Relaxed structures: Sn2GeSeTe2

One point defect at a time was put into Sn2GeSeTe2: Sn vacancy (next to 6 Te); Ge-on-Sn antisite (next to 6 Te). The perfect cell has 24 atoms. Its lattice was held, and the atoms relaxed.

A neutral Ge-on-Sn antisite (next to 6 Te) in Sn2GeSeTe2 (P3m1), 24-atom cell, relaxed in r2SCAN (VASP):
{"group": "P3m1", "cell": {"a": 8.596, "c": 11.142}, "sites": [["Ge", "1a", 0, 0, 0.858], ["Ge", "1b", "1/3", "2/3", 0.5092], ["Ge", "3d", 0.3325, 0.1663, 0.5051], ["Se", "1a", 0, 0, 0.3262], ["Se", "3d", 0.5017, 0.0034, 0.3256], ["Sn", "1c", "2/3", "1/3", 0.2001], ["Sn", "3d", 0.0017, 0.5008, 0.8402], ["Sn", "3d", 0.1665, 0.333, 0.2013], ["Te", "1b", "1/3", "2/3", 0.9914], ["Te", "1c", "2/3", "1/3", 0.6311], ["Te", "3d", 0.1657, 0.3314, 0.6346], ["Te", "3d", 0.3232, 0.1616, 0.988]]}

A neutral Ge-on-Sn antisite (next to 6 Te) in Sn2GeSeTe2 (P3m1), 24-atom cell, relaxed in PBEsol (VASP):
{"group": "P3m1", "cell": {"a": 8.527, "c": 10.632}, "sites": [["Ge", "1a", 0, 0, 0.8477], ["Ge", "1b", "1/3", "2/3", 0.5045], ["Ge", "3d", 0.3325, 0.1662, 0.4965], ["Se", "1a", 0, 0, 0.3351], ["Se", "3d", 0.502, 0.0041, 0.3346], ["Sn", "1c", "2/3", "1/3", 0.1956], ["Sn", "3d", 0.0007, 0.5003, 0.8343], ["Sn", "3d", 0.1667, 0.3335, 0.1978], ["Te", "1b", "1/3", "2/3", 0.9983], ["Te", "1c", "2/3", "1/3", 0.634], ["Te", "3d", 0.1643, 0.3285, 0.6386], ["Te", "3d", 0.3221, 0.161, 0.9932]]}
